Relaxed structures: Sn3N4

A uniaxial stress strained Sn3N4 along [0001]. Positive strain is tensile. The atoms and the rest of the lattice relaxed, so that the only stress is the imposed one.

Sn3N4 (P63/m), -3% uniaxial strain along [0001], relaxed in PBE (VASP):
{"group": "P6_3/m", "cell": {"a": 9.01, "c": 3.367}, "sites": [["N", "2d", "1/3", "2/3", 0.75], ["N", "6h", 0.0133, 0.3297, 0.25], ["Sn", "6h", 0.1602, 0.4091, 0.75]]}

Sn3N4 (P63/m), -1.5% uniaxial strain along [0001], relaxed in PBE (VASP):
{"group": "P6_3/m", "cell": {"a": 8.975, "c": 3.419}, "sites": [["N", "2d", "1/3", "2/3", 0.75], ["N", "6h", 0.0151, 0.3297, 0.25], ["Sn", "6h", 0.1597, 0.4082, 0.75]]}

Sn3N4 (P63/m), +1.5% uniaxial strain along [0001], relaxed in PBE (VASP):
{"group": "P6_3/m", "cell": {"a": 8.903, "c": 3.523}, "sites": [["N", "2d", "1/3", "2/3", 0.75], ["N", "6h", 0.0189, 0.3296, 0.25], ["Sn", "6h", 0.1589, 0.4061, 0.75]]}

Sn3N4 (P63/m), +3% uniaxial strain along [0001], relaxed in PBE (VASP):
{"group": "P6_3/m", "cell": {"a": 8.867, "c": 3.575}, "sites": [["N", "2d", "1/3", "2/3", 0.75], ["N", "6h", 0.0208, 0.3295, 0.25], ["Sn", "6h", 0.1585, 0.4051, 0.75]]}

Sn3N4 (P63/m), +3% uniaxial strain along [0001], other dimensions held, relaxed in PBE (VASP):
{"group": "P6_3/m", "cell": {"a": 8.939, "c": 3.575}, "sites": [["N", "2d", "1/3", "2/3", 0.75], ["N", "6h", 0.0235, 0.3303, 0.25], ["Sn", "6h", 0.1621, 0.4051, 0.75]]}
